Relaxed structures: TeSeO6

Sheets with different numbers of (001) layers were taken from layered TeSeO6, stacked as in the bulk. Indices refer to the conventional cell of the ordered crystal (C2). Each sheet stands free in vacuum, and its atoms and in-plane lattice relaxed.

TeSeO6 (C2), relaxed in r2SCAN+D3(BJ) (VASP):
{"group": "C2", "cell": {"a": 4.96, "b": 8.585, "c": 4.959, "beta": 109.26}, "sites": [["O", "4c", 0.1981, 0.9905, 0.225], ["O", "4c", 0.2252, 0.8175, 0.7779], ["O", "4c", 0.2469, 0.6921, 0.2243], ["Se", "2a", 0, 0.8335, 0], ["Te", "2a", 0, 0.1664, 0]]}

A sheet of TeSeO6 (C2), 1 layer, relaxed in r2SCAN+D3(BJ) (VASP):
8
Lattice="4.9575 -0.0017 0 -2.4773 4.2942 0 0 0 15.1523" pbc="T T F"
O 2.1 0.492 6.524
O -0.623 2.229 6.524
O 2.243 3.719 6.524
Te 3.718 0.714 7.576
Se -1.238 3.578 7.576
O 0.379 0.492 8.628
O 3.103 2.227 8.628
O 0.238 3.719 8.628

A sheet of TeSeO6 (C2), 1 layer, relaxed in PBE+D3(BJ) (VASP):
8
Lattice="5.0217 -0.002 0 -2.5096 4.3497 0 0 0 15.1523" pbc="T T F"
O 2.128 0.495 6.501
O -0.634 2.259 6.501
O 2.274 3.768 6.501
Te 3.767 0.723 7.576
Se -1.254 3.624 7.576
O 0.383 0.496 8.651
O 3.146 2.257 8.651
O 0.239 3.769 8.651

A sheet of TeSeO6 (C2), 2 layers, relaxed in r2SCAN+D3(BJ) (VASP):
16
Lattice="4.9576 -0.0012 0 -2.4769 4.2946 0 0 0 19.953" pbc="T T F"
O 2.101 0.487 6.549
O -0.623 2.225 6.548
O 2.241 3.719 6.546
Te 3.718 0.712 7.602
Se -1.24 3.575 7.597
O 3.095 2.226 8.644
O 0.379 0.489 8.651
O 0.238 3.714 8.651
O 3.518 0.809 11.302
O 1.424 2.298 11.302
O -1.201 3.372 11.309
Se 2.899 2.159 12.356
Te 0.422 3.588 12.351
O 2.286 0.807 13.404
O -0.58 2.3 13.405
O 2.037 3.365 13.407

A sheet of TeSeO6 (C2), 2 layers, relaxed in PBE+D3(BJ) (VASP):
16
Lattice="5.0204 -0.0012 0 -2.5082 4.3489 0 0 0 19.953" pbc="T T F"
O 2.126 0.49 6.478
O -0.633 2.253 6.477
O 2.271 3.765 6.475
Se -1.257 3.619 7.549
Te 3.764 0.72 7.554
O 0.382 0.491 8.626
O 3.136 2.254 8.619
O 0.238 3.761 8.625
O 3.561 0.822 11.328
O 1.446 2.331 11.327
O -1.215 3.414 11.334
Se 2.937 2.188 12.404
Te 0.428 3.636 12.399
O 2.317 0.821 13.475
O -0.589 2.331 13.476
O 2.064 3.407 13.478
